Tetragonal AgCuZnSiS4 from first principles

This crystal was modelled from AgCuHgSiS4 (I-4) by replacing Hg by Zn.

HSE06: hybrid DFT (VASP), gave the structure
r2SCAN: meta-GGA DFT (VASP), relaxed for itself
PET-OMAD-S+D3(BJ): machine-learned potential, relaxed for itself
revTPSS: meta-GGA DFT (VASP), at the HSE06 geometry

Computing times, on virtual CPUs of a shared Intel Xeon server
Method | k-points | One run
HSE06 (VASP) | 4×4×4 | not given
r2SCAN (VASP) | 6×6×6 | not given
revTPSS (VASP) | 6×6×6 | not given
TASK (GPAW) | 6×6×6 | 4.9 min on 2 CPUs
r2SCAN50 (VASP) | 3×3×3 | not given
PET-OMAD-S+D3(BJ) | n/a | under 1 s on 1 CPU
One run is the wall time to compute the 8-atom cell from scratch, at fixed geometry with those k-points, plus any analysis of its bands, orbitals and charges, which differs between methods. Semilocal runs correct the energies, forces and stresses of HSE06 (VASP) for a coarse k-mesh, and a single run's time leaves them out.

The formation energy's elemental references include the S8 molecule.

Property | Method and value
Band gap (eV) | HSE06 gives 2.42, r2SCAN gives 1.56, revTPSS gives 1.24
Formation energy (eV/atom) | HSE06 gives −0.618, r2SCAN gives −0.623, PET-OMAD-S+D3(BJ) gives −0.583
Volume per atom (Å³) | HSE06 gives 19.60, r2SCAN gives 19.27, PET-OMAD-S+D3(BJ) gives 18.26
Bulk modulus (GPa) | PET-OMAD-S+D3(BJ) gives 88
Harmonic-mean electron mass (m_e) | r2SCAN gives 0.230
Harmonic-mean hole mass (m_e) | r2SCAN gives 0.59

In HSE06 the gap is direct; the valence edge is mainly S p and Cu d; the conduction edge is mainly S s and Zn s. r2SCAN50 typically makes a semiconductor's gap 2.2 eV too wide. The hybrid r2SCAN50 in the program VASP disagrees on the band gap, giving 5.17 eV.

At 0 K, PET-OMAD-S+D3(BJ) finds no imaginary vibration in a supercell of 64 atoms.

Tetragonal, I-4 (No. 82), with a = 5.302 Å, c = 11.158 Å
Si 2c (0, 1/2, 1/4)
S 8g (0.215, 0.254, 0.3629)
Cu 2b (0, 0, 1/2)
Ag 2a (0, 0, 0)
Zn 2d (1/2, 0, 1/4)

Zn has 4 S at 2.39 Å; Si has 4 S at 2.14 Å; Cu has 4 S at 2.33 Å.